Relaxed structures: Ag2CdGeSe2Te2

Films of Ag2CdGeSe2Te2 with (110) faces were cut to different thicknesses. Each has the bulk's composition, and bare surfaces. Indices refer to the conventional cell of the ordered crystal (Fmm2). The in-plane lattice was held at the bulk's, and all atoms relaxed.

The (110) surface of Ag2CdGeSe2Te2 (Fmm2), 6.1 Å film, relaxed in PBEsol:
16
Lattice="6.1069 0 0 0 12.1778 0 0 0 18.9368" pbc="T T F"
Se 4.478 1.581 6.373
Te 1.645 4.302 6.383
Ge 3.176 2.868 7.766
Ag 0.063 0.739 7.936
Ag 0.168 5.285 8.325
Cd 3.086 8.963 9.121
Te 5.262 10.518 9.179
Se 2.097 1.265 9.355
Se 1.209 7.354 9.581
Cd 0.22 2.874 9.816
Te 4.151 4.429 9.758
Ag 3.138 11.373 10.611
Ag 3.243 6.828 11.001
Ge 0.13 8.957 11.171
Se 4.935 7.67 12.564
Te 1.661 10.391 12.554

The (110) surface of Ag2CdGeSe2Te2 (Fmm2), 9.2 Å film, relaxed in PBEsol:
24
Lattice="6.1069 0 0 0 12.1778 0 0 0 21.9891" pbc="T T F"
Te 2.2 3.944 6.239
Ag 0.265 2.235 6.796
Se 4.407 0.781 7.099
Ag 0.508 4.897 8.023
Ge 3.222 2.518 8.159
Te 5.126 10.874 9.235
Cd 3.118 9.148 9.266
Se 1.677 1.2 9.428
Se 1.335 7.406 9.499
Te 4.543 4.374 9.56
Cd 0.168 2.692 10.995
Ag 3.222 6.455 10.995
Ge 0.168 9.075 10.995
Ag 3.222 11.85 10.995
Te 1.901 4.374 12.429
Se 5.108 7.406 12.49
Se 4.767 1.2 12.561
Cd 3.325 9.148 12.723
Te 1.318 10.874 12.755
Ge 3.221 2.518 13.83
Ag 5.936 4.897 13.966
Se 2.037 0.781 14.89
Ag 0.072 2.235 15.193
Te 4.244 3.944 15.75

The (110) surface of Ag2CdGeSe2Te2 (Fmm2), 9.2 Å film, relaxed in r2SCAN:
24
Lattice="6.1478 0 0 0 12.4002 0 0 0 21.9891" pbc="T T F"
Te 2.218 3.921 6.078
Ag 0.215 2.2 6.487
Se 4.383 0.792 7.026
Ag 0.377 4.823 7.748
Ge 3.212 2.538 8.057
Cd 3.118 9.406 9.149
Te 5.18 11.059 9.258
Se 1.67 1.315 9.391
Te 4.54 4.422 9.441
Se 1.366 7.675 9.553
Cd 0.17 2.831 10.995
Ag 3.243 6.457 10.995
Ge 0.17 9.292 10.995
Ag 3.243 12.223 10.995
Se 5.121 7.675 12.436
Te 1.946 4.422 12.548
Se 4.817 1.315 12.598
Te 1.307 11.059 12.731
Cd 3.369 9.406 12.84
Ge 3.275 2.538 13.932
Ag 6.11 4.823 14.241
Se 2.104 0.792 14.963
Ag 0.124 2.2 15.502
Te 4.269 3.921 15.911

The (110) surface of Ag2CdGeSe2Te2 (Fmm2), 15.3 Å film, relaxed in PBEsol:
40
Lattice="6.1069 0 0 0 12.1778 0 0 0 28.0936" pbc="T T F"
Te 2.205 3.941 6.304
Ag 0.259 2.261 6.952
Se 4.382 0.781 7.166
Ag 0.593 5.005 8.129
Ge 3.227 2.57 8.251
Te 5.088 11.03 9.142
Se 1.588 1.297 9.465
Se 1.252 7.495 9.454
Te 4.6 4.375 9.622
Cd 2.964 9.391 9.704
Ag 3.047 6.335 10.878
Ge 5.974 8.979 10.914
Ag 3.167 12.014 10.924
Cd 0.148 2.72 11.183
Se 4.888 7.349 12.397
Te 1.634 10.309 12.441
Te 1.905 4.371 12.572
Se 4.604 1.239 12.668
Ge 3.306 2.747 14.047
Ag 0.253 5.933 14.047
Cd 3.306 8.688 14.047
Ag 0.253 12.106 14.047
Se 2.008 1.239 15.426
Te 4.707 4.371 15.521
Se 1.724 7.349 15.696
Te 4.978 10.309 15.652
Cd 0.357 2.72 16.911
Ag 3.566 6.335 17.216
Ge 0.638 8.979 17.179
Ag 3.445 12.014 17.169
Cd 3.648 9.391 18.389
Te 2.012 4.375 18.472
Se 5.024 1.297 18.628
Se 5.36 7.495 18.64
Te 1.524 11.03 18.952
Ge 3.385 2.57 19.842
Ag 6.019 5.005 19.964
Se 2.23 0.781 20.928
Ag 0.246 2.261 21.141
Te 4.407 3.941 21.79

The (110) surface of Ag2CdGeSe2Te2 (Fmm2), 15.3 Å film, relaxed in r2SCAN:
40
Lattice="6.1478 0 0 0 12.4002 0 0 0 28.0936" pbc="T T F"
Te 2.22 3.807 6.038
Ag 0.221 2.091 6.529
Se 4.364 0.71 7.094
Ag 0.381 4.763 7.689
Ge 3.219 2.525 8.075
Te 5.189 11.128 9.25
Se 1.606 1.365 9.397
Te 4.551 4.415 9.408
Se 1.268 7.765 9.492
Cd 2.928 9.687 9.6
Ag 3.051 6.38 10.831
Ag 3.214 12.339 10.918
Ge 6.095 9.194 10.98
Cd 0.141 2.871 11.053
Se 4.898 7.574 12.34
Te 1.665 10.582 12.467
Te 1.882 4.491 12.583
Se 4.638 1.423 12.658
Ag 0.254 0.052 14.047
Ge 3.328 2.889 14.047
Ag 0.254 6.183 14.047
Cd 3.328 8.905 14.047
Se 2.018 1.423 15.436
Te 4.774 4.491 15.511
Te 4.991 10.582 15.627
Se 1.758 7.574 15.754
Cd 0.367 2.871 17.04
Ge 0.561 9.194 17.114
Ag 3.443 12.339 17.176
Ag 3.605 6.38 17.262
Cd 3.729 9.687 18.493
Se 5.388 7.765 18.601
Se 5.05 1.365 18.696
Te 2.105 4.415 18.686
Te 1.467 11.128 18.843
Ge 3.437 2.525 20.019
Ag 0.128 4.763 20.405
Se 2.292 0.71 20.999
Ag 0.287 2.091 21.564
Te 4.436 3.807 22.056
